AuAg2Cl3 (Cmcm)

AuAg2Cl3 was modelled from AuCu2Cl3 (Cmc21; itself made from CuCl by substitution) by replacing Cu by Ag.

GPAW relaxed the cell in PBEsol, with GPAW's PBE PAW data sets, plane waves to 550 eV, Gaussian smearing of 0.02 eV. A copy was also relaxed with the machine-learned potential SevenNet-0.

Computing times, on virtual CPUs of a shared server
Method | k-points | One run
PBEsol (GPAW) | 6×4×6 | 3.6 min on 8 CPUs
SevenNet-0 | n/a | under 1 s on 1 CPU
One run is the wall time to compute the 12-atom cell from scratch, at fixed geometry with those k-points, plus any analysis of its bands, orbitals and charges, which differs between methods.

An atom moved by 1.2 Å as the cell relaxed, so its bonds may not be those that it was built with. A machine-learned potential finds that this structure, once disturbed, distorts and gains at least 73 meV per atom.

The crystal is orthorhombic (Cmcm). Its primitive cell in extended XYZ format, in Å:
12
Lattice="4.1296 0 0 0 0 5.8111 2.0648 -10.6212 0" pbc="T T T"
Cl 2.065 -5.877 2.785
Cl 4.13 -4.744 5.69
Cl 4.13 -2.5 2.784
Cl 2.065 -1.355 5.69
Cl 4.13 -9.266 2.784
Cl 2.065 -8.121 5.69
Ag 2.065 -3.595 1.33
Ag 4.13 -7.026 4.236
Ag 2.065 -3.595 4.239
Ag 4.13 -7.026 1.333
Au 2.065 -10.555 5.69
Au 4.13 -0.066 2.784

Method | Band gap (eV) | Formation energy (eV/atom) | Volume per atom (Å³)
PBEsol | 0.17 | −0.285 | 21.24
SevenNet-0 | n/a | −0.362 | 23.32

The PBEsol gap is so narrow that the bands may be crossed or inverted. Local-orbital revPBE+D3 in the program SIESTA has no result, as it relaxes the crystal to another structure.

At 0 K, SevenNet-0 finds it unstable, with imaginary vibration at the zone centre (down to 97i cm⁻¹).